Cr2FeCoAl8 (I4/mmm)

This crystal was modelled from MnFeAl4 (P4/mmm) by replacing 50% of the Fe by Co in an ordered pattern, then replacing Mn by Cr.

How was it computed?
We optimised the atoms and lattice with plane-wave PBEsol, keeping the symmetry. For comparison we relaxed it with the hybrid HISS and the machine-learned potential PET-OMat-S.

Computing times, on virtual CPUs of a shared AMD EPYC server
Method | k-points | One run
PBEsol | 7×7×7 | 55 s on 1 CPU
HISS | 7×7×7 | 2.2 min on 12 CPUs
PET-OMat-S | n/a | under 1 s on 1 CPU
PBEsol+DMFT (w2dynamics) | 8×8×8 | not given
One run is the wall time to compute the 12-atom cell from scratch, at fixed geometry with those k-points, plus any analysis of its bands, orbitals and charges, which differs between methods. DMFT's k-points and times are for primitive cells, which can have fewer atoms, and one run covers its bands and all the iterations of its loop.

HISS tends to make a metal's bands too wide and its moments too large, so a GGA is often nearer to measurement. HISS is a doubly range-separated hybrid on PBE, with exact exchange only at middle range. The density of states is a broadened average over interpolated bands, and can be 20% or more from the value at the Fermi level itself. Bulk Cr2FeCoAl8 was computed with parallel spins. At its relaxed geometry under PBEsol, one antiparallel start ends about 15 meV per magnetic atom lower, so the moment, gap and stability given are not the ground state's.

Where are the atoms?
data_Cr2FeCoAl8
_symmetry_space_group_name_H-M 'I4/mmm'
_symmetry_Int_Tables_number 139
_cell_length_a 4.267
_cell_length_b 4.267
_cell_length_c 17.359
_cell_angle_alpha 90
_cell_angle_beta 90
_cell_angle_gamma 90
loop_
_atom_site_label
_atom_site_fract_x
_atom_site_fract_y
_atom_site_fract_z
Al1 0 0.5 0.0743
Al2 0 0 0.33
Al3 0 0 0.1683
Cr1 0 0.5 0.25
Co1 0 0 0.5
Fe1 0 0 0

What does the calculation predict?
Property | Method and value
Formation energy (eV/atom) | PBEsol gives −0.224, PET-OMat-S gives −0.234
Spin moment per atom (μB) | PBEsol gives 0.36, HISS gives 0.50
Volume per atom (Å³) | PBEsol gives 13.17, PET-OMat-S gives 13.57
Bulk modulus (GPa) | PBEsol gives 138, PET-OMat-S gives 129
Density of states within 0.4 eV of E_F (states/eV per atom) | PBEsol gives 0.48, HISS gives 0.21

It has no band gap in PBEsol. It has none in HISS either. r2SCAN in a DFT program has no result, as its electronic state failed the program's own checks. Dynamical mean-field theory (PBEsol+DMFT in w2dynamics; U = 7.3 eV and J = 0.88 eV on Co d; U = 4.5 eV and J = 0.7 eV on Cr d; U = 6.6 eV and J = 0.82 eV on Fe d) describes the paramagnet at 600 K. Such results depend on U and J. The paramagnet is a bad metal, in which d electrons of Cr scatter too strongly to form quasiparticles, so it has no mass enhancement. It has unscreened d moments of up to 1.8 μB.

What is known of its stability?
At 0 K, PBEsol finds no imaginary vibration at the zone centre.